Relaxed structures: ZrTiSi

In ZrTiSi, every Zr atom was replaced by Sc, V or Hf. Each began in the structure of ZrTiSi, and the atoms and the lattice relaxed within its symmetry.

ZrTiSi (P4/nmm), relaxed in WC (Quantum ESPRESSO):
{"group": "P4/nmm", "origin": 2, "cell": {"a": 3.758, "c": 7.314}, "sites": [["Si", "2c", 0.25, 0.25, 0.2582], ["Ti", "2a", 0.25, 0.75, 0], ["Zr", "2c", 0.25, 0.25, 0.6417]]}

ScTiSi (P4/nmm), relaxed in WC (Quantum ESPRESSO):
{"group": "P4/nmm", "origin": 2, "cell": {"a": 3.84, "c": 7.182}, "sites": [["Sc", "2c", 0.25, 0.25, 0.6542], ["Si", "2c", 0.25, 0.25, 0.258], ["Ti", "2a", 0.25, 0.75, 0]]}

VTiSi (P4/nmm), relaxed in PBEsol (our DFT code):
{"group": "P4/nmm", "origin": 2, "cell": {"a": 3.469, "c": 6.971}, "sites": [["Si", "2c", 0.25, 0.25, 0.2796], ["Ti", "2a", 0.25, 0.75, 0], ["V", "2c", 0.25, 0.25, 0.6321]]}

VTiSi (P4/nmm), relaxed in WC (Quantum ESPRESSO):
{"group": "P4/nmm", "origin": 2, "cell": {"a": 3.475, "c": 6.979}, "sites": [["Si", "2c", 0.25, 0.25, 0.2797], ["Ti", "2a", 0.25, 0.75, 0], ["V", "2c", 0.25, 0.25, 0.6321]]}

HfTiSi (P4/nmm), relaxed in WC (Quantum ESPRESSO):
{"group": "P4/nmm", "origin": 2, "cell": {"a": 3.731, "c": 7.246}, "sites": [["Hf", "2c", 0.25, 0.25, 0.6406], ["Si", "2c", 0.25, 0.25, 0.2599], ["Ti", "2a", 0.25, 0.75, 0]]}

VTiSi (P4/nmm), held on the lattice of ZrTiSi, relaxed in r2SCAN (our DFT code):
{"group": "P4/nmm", "origin": 2, "cell": {"a": 3.795, "c": 7.338}, "sites": [["Si", "2c", 0.25, 0.25, 0.2764], ["Ti", "2a", 0.25, 0.75, 0], ["V", "2c", 0.25, 0.25, 0.6366]]}

VTiSi (P4/nmm), held on the lattice of ZrTiSi, relaxed in PBEsol (our DFT code):
{"group": "P4/nmm", "origin": 2, "cell": {"a": 3.752, "c": 7.306}, "sites": [["Si", "2c", 0.25, 0.25, 0.2765], ["Ti", "2a", 0.25, 0.75, 0], ["V", "2c", 0.25, 0.25, 0.6363]]}

VTiSi (P4/nmm), held on the lattice of ZrTiSi, relaxed in WC (Quantum ESPRESSO):
{"group": "P4/nmm", "origin": 2, "cell": {"a": 3.758, "c": 7.314}, "sites": [["Si", "2c", 0.25, 0.25, 0.2767], ["Ti", "2a", 0.25, 0.75, 0], ["V", "2c", 0.25, 0.25, 0.6363]]}
